Relaxed structures: ZnGeO3

In ZnGeO3, one Ge atom in 8 was replaced by Ag or Pt. All runs used one cell of 40 atoms, in which the atoms and the lattice relaxed.

Ag substituting for Ge in ZnGeO3 (R3c), 1 in 8, spin-polarized, relaxed in r2SCAN (VASP):
{"group": "R3", "cell": {"a": 10.118, "c": 13.234}, "sites": [["Ag", "3a", 0, 0, 0.7768], ["Ge", "3a", 0, 0, 0.2765], ["Ge", "9b", 0.002, 0.5019, 0.2754], ["Ge", "9b", 0.1663, 0.8323, 0.1094], ["O", "9b", 0.0245, 0.6702, 0.2004], ["O", "9b", 0.026, 0.3521, 0.7075], ["O", "9b", 0.0264, 0.8382, 0.7005], ["O", "9b", 0.0295, 0.1736, 0.2053], ["O", "9b", 0.146, 0.6704, 0.7043], ["O", "9b", 0.1484, 0.4734, 0.2053], ["O", "9b", 0.1602, 0.1377, 0.3703], ["O", "9b", 0.1666, 0.0145, 0.8796], ["Zn", "3a", 0, 0, 0.4984], ["Zn", "3a", 0, 0, 0.9971], ["Zn", "9b", 0.0051, 0.5006, 0.9971], ["Zn", "9b", 0.1689, 0.338, 0.8298]]}

Ag substituting for Ge in ZnGeO3 (R3c), 1 in 8, spin-polarized, relaxed in PBEsol (GPAW):
{"group": "R3", "cell": {"a": 10.132, "c": 13.254}, "sites": [["Ag", "3a", 0, 0, 0.7768], ["Ge", "3a", 0, 0, 0.2763], ["Ge", "9b", 0.0019, 0.5017, 0.2753], ["Ge", "9b", 0.1666, 0.8325, 0.1092], ["O", "9b", 0.0242, 0.6716, 0.2013], ["O", "9b", 0.0249, 0.3503, 0.7075], ["O", "9b", 0.0259, 0.8373, 0.7019], ["O", "9b", 0.0285, 0.1746, 0.2055], ["O", "9b", 0.1479, 0.6718, 0.7049], ["O", "9b", 0.1501, 0.4743, 0.2056], ["O", "9b", 0.1591, 0.1387, 0.3707], ["O", "9b", 0.1645, 0.0123, 0.88], ["Zn", "3a", 0, 0, 0.4969], ["Zn", "3a", 0, 0, 0.996], ["Zn", "9b", 0.0044, 0.5009, 0.9952], ["Zn", "9b", 0.169, 0.338, 0.8286]]}

Pt substituting for Ge in ZnGeO3 (R3c), 1 in 8, relaxed in r2SCAN (VASP):
{"group": "R3", "cell": {"a": 10.105, "c": 13.141}, "sites": [["Ge", "3a", 0, 0, 0.2768], ["Ge", "9b", 0.0018, 0.5015, 0.2761], ["Ge", "9b", 0.167, 0.8328, 0.1092], ["O", "9b", 0.0251, 0.8439, 0.7016], ["O", "9b", 0.0261, 0.671, 0.2016], ["O", "9b", 0.027, 0.3534, 0.7051], ["O", "9b", 0.0293, 0.1729, 0.204], ["O", "9b", 0.1454, 0.6714, 0.7035], ["O", "9b", 0.1469, 0.4731, 0.2041], ["O", "9b", 0.1605, 0.138, 0.3698], ["O", "9b", 0.1647, 0.0154, 0.8754], ["Pt", "3a", 0, 0, 0.7804], ["Zn", "3a", 0, 0, 0.0037], ["Zn", "3a", 0, 0, 0.5007], ["Zn", "9b", 0.0038, 0.5005, 0.9984], ["Zn", "9b", 0.1683, 0.8297, 0.8316]]}

Pt substituting for Ge in ZnGeO3 (R3c), 1 in 8, relaxed in PBEsol (GPAW):
{"group": "R3", "cell": {"a": 10.116, "c": 13.163}, "sites": [["Ge", "3a", 0, 0, 0.2764], ["Ge", "9b", 0.0018, 0.5014, 0.2759], ["Ge", "9b", 0.167, 0.8327, 0.1089], ["O", "9b", 0.0245, 0.8437, 0.7033], ["O", "9b", 0.0256, 0.6726, 0.2028], ["O", "9b", 0.026, 0.3519, 0.7052], ["O", "9b", 0.0281, 0.1738, 0.2044], ["O", "9b", 0.1473, 0.6728, 0.7042], ["O", "9b", 0.1487, 0.4739, 0.2046], ["O", "9b", 0.1593, 0.1393, 0.3706], ["O", "9b", 0.1625, 0.0135, 0.8754], ["Pt", "3a", 0, 0, 0.7804], ["Zn", "3a", 0, 0, 0.0017], ["Zn", "3a", 0, 0, 0.4985], ["Zn", "9b", 0.0028, 0.5003, 0.9966], ["Zn", "9b", 0.1683, 0.8299, 0.83]]}
